Relaxed structures: AlB2P3

Hydrostatic pressure was applied to AlB2P3. The atoms and the lattice relaxed at each pressure.

AlB2P3 (P3m1), relaxed in PBEsol:
{"group": "P3m1", "cell": {"a": 3.362, "c": 17.376}, "sites": [["Al", "1a", 0, 0, 0.4954], ["Al", "1a", 0, 0, 0.8445], ["B", "1a", 0, 0, 0.1681], ["B", "1c", "2/3", "1/3", 0.0171], ["B", "1c", "2/3", "1/3", 0.3183], ["B", "1c", "2/3", "1/3", 0.6674], ["P", "1a", 0, 0, 0.2824], ["P", "1a", 0, 0, 0.632], ["P", "1a", 0, 0, 0.9811], ["P", "1c", "2/3", "1/3", 0.1316], ["P", "1c", "2/3", "1/3", 0.4315], ["P", "1c", "2/3", "1/3", 0.7807]]}

AlB2P3 (P3m1), at 2.5 GPa, relaxed in PBEsol:
{"group": "P3m1", "cell": {"a": 3.333, "c": 17.304}, "sites": [["Al", "1a", 0, 0, 0.496], ["Al", "1a", 0, 0, 0.8452], ["B", "1a", 0, 0, 0.168], ["B", "1c", "2/3", "1/3", 0.0172], ["B", "1c", "2/3", "1/3", 0.318], ["B", "1c", "2/3", "1/3", 0.6673], ["P", "1a", 0, 0, 0.2821], ["P", "1a", 0, 0, 0.632], ["P", "1a", 0, 0, 0.9813], ["P", "1c", "2/3", "1/3", 0.1316], ["P", "1c", "2/3", "1/3", 0.431], ["P", "1c", "2/3", "1/3", 0.7803]]}

AlB2P3 (P3m1), at 2.5 GPa, relaxed in r2SCAN:
{"group": "P3m1", "cell": {"a": 3.365, "c": 17.303}, "sites": [["Al", "1a", 0, 0, 0.495], ["Al", "1a", 0, 0, 0.8434], ["B", "1a", 0, 0, 0.1684], ["B", "1c", "2/3", "1/3", 0.0165], ["B", "1c", "2/3", "1/3", 0.3193], ["B", "1c", "2/3", "1/3", 0.6673], ["P", "1a", 0, 0, 0.283], ["P", "1a", 0, 0, 0.6315], ["P", "1a", 0, 0, 0.9799], ["P", "1c", "2/3", "1/3", 0.1314], ["P", "1c", "2/3", "1/3", 0.433], ["P", "1c", "2/3", "1/3", 0.7812]]}

AlB2P3 (P3m1), at 5 GPa, relaxed in PBEsol:
{"group": "P3m1", "cell": {"a": 3.307, "c": 17.24}, "sites": [["Al", "1a", 0, 0, 0.4965], ["Al", "1a", 0, 0, 0.846], ["B", "1a", 0, 0, 0.1679], ["B", "1c", "2/3", "1/3", 0.0173], ["B", "1c", "2/3", "1/3", 0.3176], ["B", "1c", "2/3", "1/3", 0.6672], ["P", "1a", 0, 0, 0.2819], ["P", "1a", 0, 0, 0.632], ["P", "1a", 0, 0, 0.9816], ["P", "1c", "2/3", "1/3", 0.1316], ["P", "1c", "2/3", "1/3", 0.4305], ["P", "1c", "2/3", "1/3", 0.78]]}

AlB2P3 (P3m1), at 5 GPa, relaxed in r2SCAN:
{"group": "P3m1", "cell": {"a": 3.342, "c": 17.223}, "sites": [["Al", "1a", 0, 0, 0.4954], ["Al", "1a", 0, 0, 0.8438], ["B", "1a", 0, 0, 0.1683], ["B", "1c", "2/3", "1/3", 0.0165], ["B", "1c", "2/3", "1/3", 0.3191], ["B", "1c", "2/3", "1/3", 0.6673], ["P", "1a", 0, 0, 0.2829], ["P", "1a", 0, 0, 0.6316], ["P", "1a", 0, 0, 0.98], ["P", "1c", "2/3", "1/3", 0.1314], ["P", "1c", "2/3", "1/3", 0.4327], ["P", "1c", "2/3", "1/3", 0.7811]]}

AlB2P3 (P3m1), at 7.5 GPa, relaxed in PBEsol:
{"group": "P3m1", "cell": {"a": 3.281, "c": 17.189}, "sites": [["Al", "1a", 0, 0, 0.497], ["Al", "1a", 0, 0, 0.8467], ["B", "1a", 0, 0, 0.1678], ["B", "1c", "2/3", "1/3", 0.0175], ["B", "1c", "2/3", "1/3", 0.3173], ["B", "1c", "2/3", "1/3", 0.6671], ["P", "1a", 0, 0, 0.2816], ["P", "1a", 0, 0, 0.632], ["P", "1a", 0, 0, 0.9818], ["P", "1c", "2/3", "1/3", 0.1315], ["P", "1c", "2/3", "1/3", 0.4299], ["P", "1c", "2/3", "1/3", 0.7796]]}

AlB2P3 (P3m1), at 7.5 GPa, relaxed in r2SCAN:
{"group": "P3m1", "cell": {"a": 3.32, "c": 17.151}, "sites": [["Al", "1a", 0, 0, 0.4958], ["Al", "1a", 0, 0, 0.8442], ["B", "1a", 0, 0, 0.1682], ["B", "1c", "2/3", "1/3", 0.0165], ["B", "1c", "2/3", "1/3", 0.3189], ["B", "1c", "2/3", "1/3", 0.6672], ["P", "1a", 0, 0, 0.2828], ["P", "1a", 0, 0, 0.6316], ["P", "1a", 0, 0, 0.9801], ["P", "1c", "2/3", "1/3", 0.1314], ["P", "1c", "2/3", "1/3", 0.4324], ["P", "1c", "2/3", "1/3", 0.7809]]}

AlB2P3 (P3m1), at 10 GPa, relaxed in PBEsol:
{"group": "P3m1", "cell": {"a": 3.255, "c": 17.149}, "sites": [["Al", "1a", 0, 0, 0.4975], ["Al", "1a", 0, 0, 0.8475], ["B", "1a", 0, 0, 0.1678], ["B", "1c", "2/3", "1/3", 0.0178], ["B", "1c", "2/3", "1/3", 0.3171], ["B", "1c", "2/3", "1/3", 0.667], ["P", "1a", 0, 0, 0.2814], ["P", "1a", 0, 0, 0.6319], ["P", "1a", 0, 0, 0.982], ["P", "1c", "2/3", "1/3", 0.1315], ["P", "1c", "2/3", "1/3", 0.4293], ["P", "1c", "2/3", "1/3", 0.7791]]}

AlB2P3 (P3m1), at 10 GPa, relaxed in r2SCAN:
{"group": "P3m1", "cell": {"a": 3.299, "c": 17.086}, "sites": [["Al", "1a", 0, 0, 0.4962], ["Al", "1a", 0, 0, 0.8447], ["B", "1a", 0, 0, 0.1681], ["B", "1c", "2/3", "1/3", 0.0166], ["B", "1c", "2/3", "1/3", 0.3187], ["B", "1c", "2/3", "1/3", 0.6671], ["P", "1a", 0, 0, 0.2826], ["P", "1a", 0, 0, 0.6317], ["P", "1a", 0, 0, 0.9803], ["P", "1c", "2/3", "1/3", 0.1314], ["P", "1c", "2/3", "1/3", 0.4321], ["P", "1c", "2/3", "1/3", 0.7807]]}
